Ba5Sr3Zn4S12 (Pm)

Ba5Sr3Zn4S12 was built from Sr2ZnS3 (Pnma) by replacing 62.5% of the Sr by Ba in an ordered pattern.

Method
PBE: plane-wave DFT (VASP), gave the structure
PBE0@PBE: hybrid DFT (GPAW), at the PBE geometry
PET-MAD-S 1.6+D3(BJ): machine-learned potential, relaxed for itself

Computing times, on virtual CPUs of a shared server
Method | k-points | One run
PBE (VASP) | 3×5×1 | not given
GLLB-SC (GPAW) | 3×5×1 | 3.4 min on 4 CPUs
PBE0@PBE (GPAW) | 1×3×1 | 1.9 min on 6 CPUs
PET-MAD-S 1.6+D3(BJ) | n/a | under 1 s on 1 CPU
One run is the wall time to compute the 24-atom cell from scratch, at fixed geometry with those k-points, plus any analysis of its bands, orbitals and charges, which differs between methods.

The formation energy's elemental references include the S8 molecule.

Structure
The crystal is monoclinic (Pm). Its primitive cell in extended XYZ format, in Å:
24
Lattice="8.7897 0 0.0234 0 4.2015 0 0.0454 0 17.014" pbc="T T T"
S 6.059 3.151 3.89
S 2.743 1.05 13.201
S 7.349 1.05 12.429
S 1.501 3.151 4.599
S 0.053 1.05 1.709
S 0.095 3.151 15.304
S 4.371 3.151 10.269
S 4.447 1.05 6.78
S 7.713 3.151 7.206
S 1.124 1.05 9.841
S 5.586 1.05 15.781
S 3.229 3.151 1.119
Zn 5.6 3.151 6.208
Zn 3.22 1.05 10.873
Zn 7.708 1.05 14.753
Zn 1.175 3.151 2.261
Ba 6.577 3.151 0.745
Ba 6.683 1.05 9.264
Ba 2.151 3.151 7.798
Ba 5.129 3.151 13.406
Ba 3.676 1.05 3.615
Sr 2.203 1.05 16.316
Sr 8.089 1.05 4.817
Sr 0.75 3.151 12.239

Properties
Method | Band gap (eV) | Formation energy (eV/atom) | Volume per atom (Å³) | Bulk modulus (GPa)
PBE | 2.17 | −1.656 | 26.18 | n/a
PBE0@PBE | 3.89 | n/a | n/a | n/a
PET-MAD-S 1.6+D3(BJ) | n/a | −2.068 | 25.12 | 49

In PBE the gap is direct; the valence edge is mainly S p.

Stability
At 0 K, PET-MAD-S 1.6+D3(BJ) finds no imaginary vibration in a supercell of 48 atoms.